Relaxed structures: CdHg3Se4

One point defect at a time was put into strained CdHg3Se4: Hg vacancy (site 2 of 2); Cd vacancy; Cd interstitial. The perfect cell has 32 atoms. Its lattice was held, and the atoms relaxed.

CdHg3Se4 (P-42m), under -0.5% of biaxial strain in the (001) plane, relaxed in PBEsol (Quantum ESPRESSO):
{"group": "P-42m", "cell": {"a": 6.102, "c": 6.167}, "sites": [["Cd", "1b", 0.5, 0.5, 0.5], ["Hg", "1c", 0, 0, 0.5], ["Hg", "2e", 0, 0.5, 0], ["Se", "4n", 0.2512, 0.2512, 0.7488]]}

A neutral Hg vacancy (site 2 of 2) in CdHg3Se4 (P-42m), under -0.5% of biaxial strain in the (001) plane, 32-atom cell, relaxed in PBEsol (Quantum ESPRESSO):
{"group": "I-42m", "cell": {"a": 12.204, "c": 12.334}, "sites": [["Cd", "8i", 0.2463, 0.2463, 0.5052], ["Hg", "2a", 0, 0, 0], ["Hg", "4c", 0, 0.5, 0], ["Hg", "16j", 0.0101, 0.2429, 0.7438], ["Se", "8i", 0.1133, 0.1133, 0.6101], ["Se", "8i", 0.1261, 0.1261, 0.1266], ["Se", "16j", 0.1259, 0.3736, 0.374]]}

A neutral Cd vacancy in CdHg3Se4 (P-42m), under -0.5% of biaxial strain in the (001) plane, 32-atom cell, relaxed in PBEsol (Quantum ESPRESSO):
{"group": "I-42m", "cell": {"a": 12.204, "c": 12.334}, "sites": [["Cd", "2a", 0, 0, 0], ["Cd", "4c", 0, 0.5, 0], ["Hg", "8i", 0.2443, 0.2443, 0.5087], ["Hg", "16j", 0.0094, 0.2442, 0.7448], ["Se", "8i", 0.1114, 0.1114, 0.6118], ["Se", "8i", 0.1255, 0.1255, 0.1259], ["Se", "16j", 0.1252, 0.3738, 0.3745]]}

A neutral Cd interstitial in CdHg3Se4 (P-42m), under -0.5% of biaxial strain in the (001) plane, 32-atom cell, relaxed in PBEsol (Quantum ESPRESSO):
33
Lattice="6.1018 6.1018 -6.1668 6.1018 -6.1018 6.1668 -6.1018 -6.1018 -6.1668" pbc="T T T"
Hg -0.001 0 -12.262
Se -1.48 -1.503 -10.654
Cd 0.001 -3.06 -9.163
Hg 3.063 0.003 -9.149
Se 1.491 -1.522 -7.659
Se 4.582 -4.581 -7.636
Se 4.59 1.527 -7.612
Se -1.643 -4.448 -7.497
Hg 2.884 -3.184 -6.168
Cd -0.002 -6.102 -6.115
Hg 0.001 0 -6.091
Hg 6.107 0 -6.104
Hg 3.151 2.965 -5.921
Se 4.449 -1.682 -4.675
Se -1.453 -7.579 -4.507
Se 1.452 -4.624 -4.507
Se 7.582 -4.599 -4.487
Se -1.495 -1.502 -4.494
Cd 0.001 -9.151 -2.975
Hg 3.036 -6.103 -2.982
Cd -0.003 -3.053 -2.974
Cd 6.1 -3.042 -2.996
Hg 3.034 -0.025 -3.009
Hg 6.101 0.001 -3.029
Hg 9.166 0.024 -3.008
Se 4.611 -4.579 -1.492
Se 1.519 -1.522 -1.469
Se 1.514 -7.633 -1.447
Se 7.744 -1.655 -1.33
Hg 3.218 -2.917 -0.002
Hg 2.953 -9.067 0.247
Se 1.655 -4.418 1.492
Se 7.598 -4.598 1.673
